Relaxed structures: Ni5Cu3In4

A uniaxial stress strained Ni5Cu3In4 along [0001]. Positive strain is tensile. The atoms and the rest of the lattice relaxed, so that the only stress is the imposed one.

Ni5Cu3In4 (P3m1), -2% uniaxial strain along [0001], relaxed in PBEsol (VASP):
{"group": "P3m1", "cell": {"a": 4.261, "c": 10.358}, "sites": [["Cu", "1a", 0, 0, 0.3359], ["Cu", "1a", 0, 0, 0.8348], ["Cu", "1b", "1/3", "2/3", 0.75], ["In", "1a", 0, 0, 0.096], ["In", "1a", 0, 0, 0.5924], ["In", "1c", "2/3", "1/3", 0.4044], ["In", "1c", "2/3", "1/3", 0.9081], ["Ni", "1b", "1/3", "2/3", 0.0037], ["Ni", "1b", "1/3", "2/3", 0.2507], ["Ni", "1b", "1/3", "2/3", 0.501], ["Ni", "1c", "2/3", "1/3", 0.1609], ["Ni", "1c", "2/3", "1/3", 0.6621]]}

Ni5Cu3In4 (P3m1), -1% uniaxial strain along [0001], relaxed in PBEsol (VASP):
{"group": "P3m1", "cell": {"a": 4.251, "c": 10.463}, "sites": [["Cu", "1a", 0, 0, 0.3348], ["Cu", "1a", 0, 0, 0.8335], ["Cu", "1b", "1/3", "2/3", 0.7501], ["In", "1a", 0, 0, 0.0959], ["In", "1a", 0, 0, 0.592], ["In", "1c", "2/3", "1/3", 0.4044], ["In", "1c", "2/3", "1/3", 0.9084], ["Ni", "1b", "1/3", "2/3", 0.0042], ["Ni", "1b", "1/3", "2/3", 0.2508], ["Ni", "1b", "1/3", "2/3", 0.5013], ["Ni", "1c", "2/3", "1/3", 0.1616], ["Ni", "1c", "2/3", "1/3", 0.6629]]}

Ni5Cu3In4 (P3m1), +1% uniaxial strain along [0001], relaxed in PBEsol (VASP):
{"group": "P3m1", "cell": {"a": 4.229, "c": 10.675}, "sites": [["Cu", "1a", 0, 0, 0.3324], ["Cu", "1a", 0, 0, 0.8305], ["Cu", "1b", "1/3", "2/3", 0.7502], ["In", "1a", 0, 0, 0.0958], ["In", "1a", 0, 0, 0.5914], ["In", "1c", "2/3", "1/3", 0.4044], ["In", "1c", "2/3", "1/3", 0.909], ["Ni", "1b", "1/3", "2/3", 0.0055], ["Ni", "1b", "1/3", "2/3", 0.2511], ["Ni", "1b", "1/3", "2/3", 0.5017], ["Ni", "1c", "2/3", "1/3", 0.1631], ["Ni", "1c", "2/3", "1/3", 0.6649]]}

Ni5Cu3In4 (P3m1), +2% uniaxial strain along [0001], relaxed in PBEsol (VASP):
{"group": "P3m1", "cell": {"a": 4.219, "c": 10.78}, "sites": [["Cu", "1a", 0, 0, 0.331], ["Cu", "1a", 0, 0, 0.8288], ["Cu", "1b", "1/3", "2/3", 0.7502], ["In", "1a", 0, 0, 0.0958], ["In", "1a", 0, 0, 0.5911], ["In", "1c", "2/3", "1/3", 0.4044], ["In", "1c", "2/3", "1/3", 0.9093], ["Ni", "1b", "1/3", "2/3", 0.0062], ["Ni", "1b", "1/3", "2/3", 0.2512], ["Ni", "1b", "1/3", "2/3", 0.5019], ["Ni", "1c", "2/3", "1/3", 0.164], ["Ni", "1c", "2/3", "1/3", 0.6661]]}

Ni5Cu3In4 (P3m1), +2% uniaxial strain along [0001], other dimensions held, relaxed in PBEsol (VASP):
{"group": "P3m1", "cell": {"a": 4.24, "c": 10.78}, "sites": [["Cu", "1a", 0, 0, 0.3317], ["Cu", "1a", 0, 0, 0.8294], ["Cu", "1b", "1/3", "2/3", 0.7501], ["In", "1a", 0, 0, 0.096], ["In", "1a", 0, 0, 0.5913], ["In", "1c", "2/3", "1/3", 0.4041], ["In", "1c", "2/3", "1/3", 0.9091], ["Ni", "1b", "1/3", "2/3", 0.0063], ["Ni", "1b", "1/3", "2/3", 0.2511], ["Ni", "1b", "1/3", "2/3", 0.5019], ["Ni", "1c", "2/3", "1/3", 0.1634], ["Ni", "1c", "2/3", "1/3", 0.6655]]}
